Co4NiAl3 (P4mm)

The starting structure is that of Al (Fm-3m), with 1/2 of the Al replaced by Co and 1/8 of the Al replaced by Ni in one ordered arrangement.

VASP relaxed the cell in PBEsol, with PBE PAW potentials (Al, Co, Ni), a 450 eV cutoff, Gaussian smearing of 0.1 eV. That geometry also served for r2SCAN (GPAW). A copy was also relaxed with the machine-learned potential PET-OMat-S.

Computing times, on virtual CPUs of a shared Intel Xeon server
Method | k-points | One run
PBEsol (VASP) | 13×13×4 | not given
r2SCAN (GPAW) | 13×13×4 | 15 min on 8 CPUs
PET-OMat-S | n/a | under 1 s on 1 CPU
PBEsol+DMFT (w2dynamics) | 12×12×4 | not given
One run is the wall time to compute the 8-atom cell from scratch, at fixed geometry with those k-points, plus any analysis of its bands, orbitals and charges, which differs between methods. DMFT's k-points and times are for primitive cells, which can have fewer atoms, and one run covers its bands and all the iterations of its loop.

A machine-learned potential finds that this structure, once disturbed, distorts and gains at least 7 meV per atom. Bulk Co4NiAl3 was computed with parallel spins. At its relaxed geometry under PBEsol, the lower of two antiparallel starts ends within 15 meV per magnetic atom, so the true order is left open. The k-mesh alone can make changes of about 3% in the density of states, so its trend here is hardly resolved.

The crystal is tetragonal, P4mm (No. 99), with a = 2.911 Å, c = 10.929 Å. Its sites are Al 1a (0, 0, 0.4740), 1b (1/2, 1/2, 0.6385), 1b (1/2, 1/2, 0.8865); Co 1a (0, 0, 0.0102), 1b (1/2, 1/2, 0.1350), 1a (0, 0, 0.2359), 1a (0, 0, 0.7522); Ni 1b (1/2, 1/2, 0.3677).

Property | Method and value
Formation energy (eV/atom) | PBEsol gives −0.267, PET-OMat-S gives −0.267
Spin moment per atom (μB) | PBEsol gives 0.61, r2SCAN gives 0.67
Volume per atom (Å³) | PBEsol gives 11.58, PET-OMat-S gives 11.96
Bulk modulus (GPa) | PET-OMat-S gives 155

It has no band gap in PBEsol, and the states at the Fermi level are mainly Co d. r2SCAN-L in the program VASP has no result, as it failed a test of convergence. Dynamical mean-field theory (PBEsol+DMFT in w2dynamics; U = 7.3 eV and J = 0.88 eV on Co d; U = 8.5 eV and J = 0.93 eV on Ni d) describes the paramagnet at 600 K. Such results depend on U and J. The paramagnet is a metal whose quasiparticles are damped, so its mass enhancement is rough. It has a mass enhancement of 3.0 and unscreened d moments of up to 1.2 μB.

At 0 K, PET-OMat-S finds it unstable, with imaginary vibration in a supercell of 32 atoms (down to 65i cm⁻¹).